Relaxed structures: AlVSe4

One point defect at a time was put into AlVSe4: Al vacancy; Se vacancy. The perfect cell has 30 atoms. Its lattice was held, and the atoms relaxed.

A neutral Se vacancy in AlVSe4 (I-4), 30-atom cell, relaxed in PBEsol (VASP):
29
Lattice="-2.7298 8.1893 -5.0668 8.1893 2.7298 -5.0668 -8.1893 -2.7298 -5.0668" pbc="T T T"
V -2.662 5.394 -12.655
Se -1.387 3.969 -11.399
Se -3.906 6.823 -11.399
Se 1.507 6.89 -11.342
Al -10.828 5.429 -10.062
Al -5.458 5.463 -10.127
Al -0.051 5.528 -10.144
Se -9.407 3.895 -8.86
Se -4.016 4.017 -8.853
Se 1.408 3.995 -8.898
Se 4.057 6.884 -8.801
Se -1.541 6.782 -8.736
Se -1.025 1.205 -8.303
V -0.12 8.223 -7.69
V -5.424 2.749 -7.583
V 0.181 2.892 -7.4
Se 1.34 6.891 -6.513
Se -6.797 -1.283 -6.371
Se -4.11 1.29 -6.406
Se 4.136 4.156 -6.422
Se -1.257 4.243 -6.327
Se -4.203 6.851 -6.261
Al 2.247 2.79 -5.556
Al -2.725 2.73 -5.079
Se 3.672 1.34 -4.131
Se -1.279 1.262 -3.838
Se -4.144 -1.304 -3.71
Se 1.362 4.204 -3.71
V -2.722 0.041 -2.527
